Relaxed structures: Ti2YScO6

Hydrostatic pressure was applied to Ti2YScO6. The atoms and the lattice relaxed at each pressure.

Ti2YScO6 (P3m1), at 1.5 GPa, spin-polarized, relaxed in PBE (VASP):
{"group": "P3m1", "cell": {"a": 3.413, "c": 11.193}, "sites": [["O", "1a", 0, 0, 0.0051], ["O", "1a", 0, 0, 0.4933], ["O", "1b", "1/3", "2/3", 0.3269], ["O", "1b", "1/3", "2/3", 0.8461], ["O", "1c", "2/3", "1/3", 0.1756], ["O", "1c", "2/3", "1/3", 0.6913], ["Sc", "1b", "1/3", "2/3", 0.115], ["Ti", "1c", "2/3", "1/3", 0.3585], ["Ti", "1c", "2/3", "1/3", 0.8768], ["Y", "1b", "1/3", "2/3", 0.6115]]}

Ti2YScO6 (P3m1), at 3 GPa, spin-polarized, relaxed in PBE (VASP):
{"group": "P3m1", "cell": {"a": 3.408, "c": 11.11}, "sites": [["O", "1a", 0, 0, 0.0046], ["O", "1a", 0, 0, 0.4927], ["O", "1b", "1/3", "2/3", 0.3265], ["O", "1b", "1/3", "2/3", 0.8457], ["O", "1c", "2/3", "1/3", 0.1753], ["O", "1c", "2/3", "1/3", 0.6913], ["Sc", "1b", "1/3", "2/3", 0.1154], ["Ti", "1c", "2/3", "1/3", 0.3591], ["Ti", "1c", "2/3", "1/3", 0.8776], ["Y", "1b", "1/3", "2/3", 0.6118]]}

Ti2YScO6 (P3m1), at 4.5 GPa, spin-polarized, relaxed in PBE (VASP):
{"group": "P3m1", "cell": {"a": 3.403, "c": 11.037}, "sites": [["O", "1a", 0, 0, 0.0041], ["O", "1a", 0, 0, 0.4922], ["O", "1b", "1/3", "2/3", 0.3263], ["O", "1b", "1/3", "2/3", 0.8455], ["O", "1c", "2/3", "1/3", 0.175], ["O", "1c", "2/3", "1/3", 0.6914], ["Sc", "1b", "1/3", "2/3", 0.1155], ["Ti", "1c", "2/3", "1/3", 0.3597], ["Ti", "1c", "2/3", "1/3", 0.8782], ["Y", "1b", "1/3", "2/3", 0.6121]]}

Ti2YScO6 (P3m1), at 6 GPa, spin-polarized, relaxed in PBE (VASP):
{"group": "P3m1", "cell": {"a": 3.399, "c": 10.97}, "sites": [["O", "1a", 0, 0, 0.0038], ["O", "1a", 0, 0, 0.4918], ["O", "1b", "1/3", "2/3", 0.3261], ["O", "1b", "1/3", "2/3", 0.8453], ["O", "1c", "2/3", "1/3", 0.1748], ["O", "1c", "2/3", "1/3", 0.6914], ["Sc", "1b", "1/3", "2/3", 0.1156], ["Ti", "1c", "2/3", "1/3", 0.3601], ["Ti", "1c", "2/3", "1/3", 0.8788], ["Y", "1b", "1/3", "2/3", 0.6123]]}
